Computed properties of Ni2CuAl5 (P2)

This crystal was built from Ni2AgAl5 (P2; itself made from Al by substitution) by replacing Ag by Cu.

r2SCAN: meta-GGA DFT (VASP), gave the structure
SevenNet-l3i5: machine-learned potential, relaxed for itself

Computing times, on virtual CPUs of a shared Intel Xeon server
Method | k-points | One run
r2SCAN (VASP) | 9×8×9 | not given
SevenNet-l3i5 | n/a | under 1 s on 1 CPU
PBEsol+DMFT (w2dynamics) | 8×8×6 | 10 min on 8 CPUs
One run is the wall time to compute the 8-atom cell from scratch, at fixed geometry with those k-points, plus any analysis of its bands, orbitals and charges, which differs between methods. DMFT's k-points and times are for primitive cells, which can have fewer atoms, and one run covers its bands and all the iterations of its loop.

The properties listed below are for a state with no moment on Ni. The density of states is a broadened average over interpolated bands, and can be 20% or more from the value at the Fermi level itself.

Property | Method and value
Formation energy (eV/atom) | r2SCAN gives −0.291, SevenNet-l3i5 gives −0.333
Volume per atom (Å³) | r2SCAN gives 13.14, SevenNet-l3i5 gives 13.39
Bulk modulus (GPa) | SevenNet-l3i5 gives 136
Density of states at E_F (states/eV per atom) | r2SCAN gives 0.30

It has no band gap in r2SCAN. Dynamical mean-field theory (PBEsol+DMFT in w2dynamics; U = 8.5 eV and J = 0.93 eV on Ni d) describes the paramagnet at 600 K. Such results depend on U and J. The paramagnet is a Fermi liquid. It has a mass enhancement of 1.1 and no large unscreened d moment.

At 0 K, SevenNet-l3i5 finds no imaginary vibration in a supercell of 64 atoms.

Monoclinic, P2 (No. 3), with a = 4.552 Å, b = 5.201 Å, c = 4.628 Å, β = 106.4°
Al 1a (0, 0.542, 0), 1c (1/2, 0.235, 0), 1b (0, 0.231, 1/2), 1d (1/2, 0.981, 1/2), 1d (1/2, 0.499, 1/2)
Ni 1a (0, 0.029, 0), 1b (0, 0.737, 1/2)
Cu 1c (1/2, 0.747, 0)